Crystal record: TaNb5W4Al2 (I4mm)

This crystal was built from Ta3W2Mo (P4/mmm) by replacing 83.3% of the Ta by Nb in an ordered pattern, then replacing Mo by Al.

VASP relaxed the cell in r2SCAN, with PBE PAW potentials (Al, Nb_sv, Ta_pv, W_sv), a 450 eV cutoff, Gaussian smearing of 0.1 eV. A copy was also relaxed with PBEsol (VASP) and the machine-learned potential PET-OMat-S.

Computing times, on virtual CPUs of a shared Intel Xeon server
Method | k-points | One run
r2SCAN (VASP) | 7×7×7 | not given
r2SCAN (GPAW) | 7×7×7 | 36 min on 8 CPUs
PBEsol (VASP) | 7×7×7 | not given
PET-OMat-S | n/a | under 1 s on 1 CPU
One run is the wall time to compute the 12-atom cell from scratch, at fixed geometry with those k-points, plus any analysis of its bands, orbitals and charges, which differs between methods.

The density of states is a broadened average over interpolated bands, and can be 20% or more from the value at the Fermi level itself.

The crystal is tetragonal (I4mm). Its primitive cell in POSCAR format:
TaNb5W4Al2
1.0
-3.3012 3.3012 0
-3.3012 -3.3012 0
3.3012 0 9.2735
Al Nb Ta W
2 5 1 4
Direct
0.2501 0.7501 0.5001
0.7501 0.2501 0.5001
0.9998 0.9998 0.9996
0.5002 0.5002 0.0003
0.1668 0.1668 0.3336
0.6673 0.6673 0.3347
0.333 0.333 0.666
0.8332 0.8332 0.6664
0.0873 0.5873 0.1746
0.5873 0.0873 0.1746
0.4125 0.9125 0.825
0.9125 0.4125 0.825

Method | Formation energy (eV/atom) | Volume per atom (Å³) | Bulk modulus (GPa) | Density of states within 0.4 eV of E_F (states/eV per atom)
r2SCAN | −0.131 | 16.84 | n/a | 0.56
PBEsol | −0.104 | 16.51 | n/a | 0.61
PET-OMat-S | −0.085 | 17.15 | 192 | n/a

It has no band gap in r2SCAN, and the states at the Fermi level are mainly Nb d and W d.

At 0 K, PET-OMat-S finds no imaginary vibration in a supercell of 48 atoms.